Relaxed structures: MgTe

Biaxial strain was applied to MgTe in the (0001) plane. Positive strain is tensile. The atoms and the rest of the lattice relaxed, so that the only stress is the imposed one.

MgTe (P63mc), -1.5% biaxial strain in the (0001) plane, relaxed in PBEsol (VASP):
{"group": "P6_3mc", "cell": {"a": 4.494, "c": 7.516}, "sites": [["Mg", "2b", "1/3", "2/3", 0.9996], ["Te", "2b", "1/3", "2/3", 0.3704]]}

MgTe (P63mc), -3% biaxial strain in the (0001) plane, relaxed in PBEsol (VASP):
{"group": "P6_3mc", "cell": {"a": 4.425, "c": 7.617}, "sites": [["Mg", "2b", "1/3", "2/3", 0.0024], ["Te", "2b", "1/3", "2/3", 0.3676]]}

MgTe (P63mc), -4.5% biaxial strain in the (0001) plane, relaxed in PBEsol (VASP):
{"group": "P6_3mc", "cell": {"a": 4.357, "c": 7.715}, "sites": [["Mg", "2b", "1/3", "2/3", 0.0052], ["Te", "2b", "1/3", "2/3", 0.3648]]}

MgTe (P63mc), -4.5% biaxial strain in the (0001) plane, other dimensions held, relaxed in PBEsol (VASP):
{"group": "P6_3mc", "cell": {"a": 4.357, "c": 7.414}, "sites": [["Mg", "2b", "1/3", "2/3", 0.0018], ["Te", "2b", "1/3", "2/3", 0.3682]]}
